Relaxed structures: HfZr4CN4

One point defect at a time was put into HfZr4CN4: N vacancy (next to 3 Hf and 3 Zr); Zr vacancy (next to 6 N). The perfect cell has 30 atoms. Its lattice was held, and the atoms relaxed.

HfZr4CN4 (C2/m), relaxed in LDA (VASP):
{"group": "C2/m", "cell": {"a": 5.563, "b": 3.212, "c": 13.246, "beta": 98.05}, "sites": [["C", "2a", 0, 0, 0], ["Hf", "2d", 0, 0.5, 0.5], ["N", "4i", 0.0987, 0.5, 0.7956], ["N", "4i", 0.1984, 0, 0.5953], ["Zr", "4i", 0.1008, 0, 0.3031], ["Zr", "4i", 0.2005, 0.5, 0.101]]}

A neutral N vacancy (next to 3 Hf and 3 Zr) in HfZr4CN4 (C2/m), 30-atom cell, relaxed in LDA (VASP):
29
Lattice="-0.3894 2.7543 4.8181 0.3894 -2.7543 4.8181 12.857 2.7543 -1.606" pbc="T T T"
C 0.005 -0.003 0.007
Zr 3.958 0.561 -0.002
Zr 11.658 1.647 0.002
N 2.782 -0.536 1.594
N 10.464 0.546 1.601
Zr 1.181 1.103 1.606
N 5.124 1.656 1.598
Hf 6.605 -0.039 1.668
Zr 8.934 2.237 1.668
Zr 9.325 -0.518 3.15
Hf 6.215 2.715 3.15
Zr 1.571 -1.651 3.212
N 5.517 -1.097 3.219
C 0.004 -0.002 3.205
Zr 3.933 0.556 3.212
N 7.728 1.093 3.212
Zr 11.679 1.651 3.213
N 2.391 2.217 3.225
N 10.077 3.303 3.218
N 2.783 -0.557 4.819
Hf 6.59 0.068 4.818
N 10.468 0.536 4.817
Zr 1.181 1.104 4.819
N 5.122 1.67 4.818
Zr 8.95 2.129 4.817
C 0.003 0.008 6.423
Zr 3.933 0.556 6.424
N 7.728 1.093 6.424
Zr 11.679 1.651 6.425

A neutral Zr vacancy (next to 6 N) in HfZr4CN4 (C2/m), 30-atom cell, relaxed in LDA (VASP):
29
Lattice="-0.3894 2.7543 4.8181 0.3894 -2.7543 4.8181 12.857 2.7543 -1.606" pbc="T T T"
N 7.684 1.169 -0.001
Zr 1.177 1.1 1.604
N 5.14 1.664 1.606
Zr 8.952 2.204 1.608
C 12.842 2.752 1.608
N 10.473 0.598 1.699
N 7.701 1.049 3.141
N 10.082 3.352 3.12
Zr 1.566 -1.649 3.214
Zr 3.94 0.568 3.236
Zr 11.639 1.663 3.245
N 2.395 2.212 3.211
C 12.453 5.505 3.213
Hf 6.272 2.732 3.26
N 2.78 -0.538 4.823
Hf 6.652 0.063 4.817
N 10.496 0.44 4.819
Zr 1.15 1.101 4.815
N 5.135 1.663 4.816
C 12.854 2.754 4.817
Zr 3.555 3.286 4.821
Zr 11.257 4.364 4.82
Zr 3.943 0.571 6.4
Zr 11.642 1.664 6.394
N 2.392 2.205 6.422
Hf 6.275 2.732 6.373
N 7.701 1.048 6.494
N 5.14 1.663 8.029
Zr 8.953 2.2 8.029
